Magnetic moments of CdFeNiO4 (Cmcm)

The starting structure is that of CuCdVO4 (Cmcm), with V replaced by Ni, and Cu replaced by Fe.

Method
VASP relaxed the atoms and the lattice in PBE+U, with PBE PAW potentials (O, Fe_pv, Ni_pv, Cd), a 520 eV cutoff, Gaussian smearing of 0.05 eV, U = 5.3 eV on Fe d, U = 6.2 eV on Ni d and 5×5×4 k-points along the computed cell's own vectors. r2SCAN was run once at that geometry, with no U, from the same starting spins. The spins are collinear and spin–orbit coupling is left out, so no moment has an orbital part. An atom's moment is the part within a sphere round it, so the atoms' moments needn't add up to the cell's. In a test, such moments on V to Ni lay typically 0.2 to 0.4 μB from measured ordered moments. In a test, a search of spin orders like the one below ended with antiparallel spins for three in four known antiferromagnets, and with parallel ones for seven in eight ferromagnets.

Computing times, on virtual CPUs of a shared Intel Xeon server
Method | k-points | Work | Runs | Total CPU time
PBE+U (VASP) | 5×5×4 | 1 cell of 14 atoms, relaxed | 22 | 9.6 h
r2SCAN (VASP) | 5×5×4 | 1 cell of 14 atoms, fixed geometry | 1 | 33 min
A total includes any relaxation, mostly from another method's geometry, and further runs for band edges, spin states, other properties or references, whose cells and meshes can differ.

The PBE+U formation energy is against the pure elements, each relaxed by the same method but with no U on Fe or Ni. It includes the fitted corrections of Wang et al. (2021) that the Materials Project uses: −0.687 eV for each O, −2.256 eV for each Fe and −2.541 eV for each Ni. In a test on known compounds, such values lay typically 0.05 eV per atom from measured enthalpies, and over 0.18 in one case of ten. It doesn't show whether the crystal is stable against other compounds.

Structure
The crystal is orthorhombic (Cmcm). Its 14-atom cell in extended XYZ format, in Å:
14
Lattice="3.0597 -4.6369 0 3.0597 4.6369 0 0 0 6.3774" pbc="T T T"
O 3.06 2.317 0.021
O 3.06 -2.317 3.21
O 3.06 -2.317 6.356
O 3.06 2.317 3.167
O 1.709 0.017 1.594
O 4.41 -0.017 4.783
O 4.41 0.017 1.594
O 1.709 -0.017 4.783
Fe 3.06 -1.375 1.594
Fe 3.06 1.375 4.783
Ni 3.06 1.371 1.594
Ni 3.06 -1.371 4.783
Cd 0 0 0
Cd 0 0 3.189

Spin moments in μB, in the same order of atoms:
PBE+U: −0.04 −0.04 −0.04 −0.04 −0.04 −0.04 −0.04 −0.04 4.14 4.14 −2.02 −2.02 0.00 0.00
r2SCAN: −0.02 −0.02 −0.02 −0.02 −0.03 −0.03 −0.03 −0.03 3.86 3.86 −1.82 −1.82 0.00 0.00

Results
Property | Method and value
Net spin moment of the 14-atom cell | PBE+U gives 4.00 μB, r2SCAN gives 4.00 μB
Formation energy | PBE+U gives −1.209 eV/atom
Volume | PBE+U gives 12.93 Å³ per atom

In PBE+U the state given has antiparallel spins that don't cancel, and a gap at the computed k-points. Its spins started with sizes of 5 μB on Fe and 1 μB on Ni. The crystal was first relaxed from a start with parallel spins, and two other patterns of signs were then tried at that geometry. The lower lay 156 meV per atom of Fe or Ni below the first state, so it was relaxed in its turn and is the one given. The first had parallel spins, with a net moment of 16.00 μB for this cell. An order that wasn't tried may lie lower. The relaxation kept the symmetry of the atoms and their starting spins. Any distortions of under 0.02 Å were then averaged out.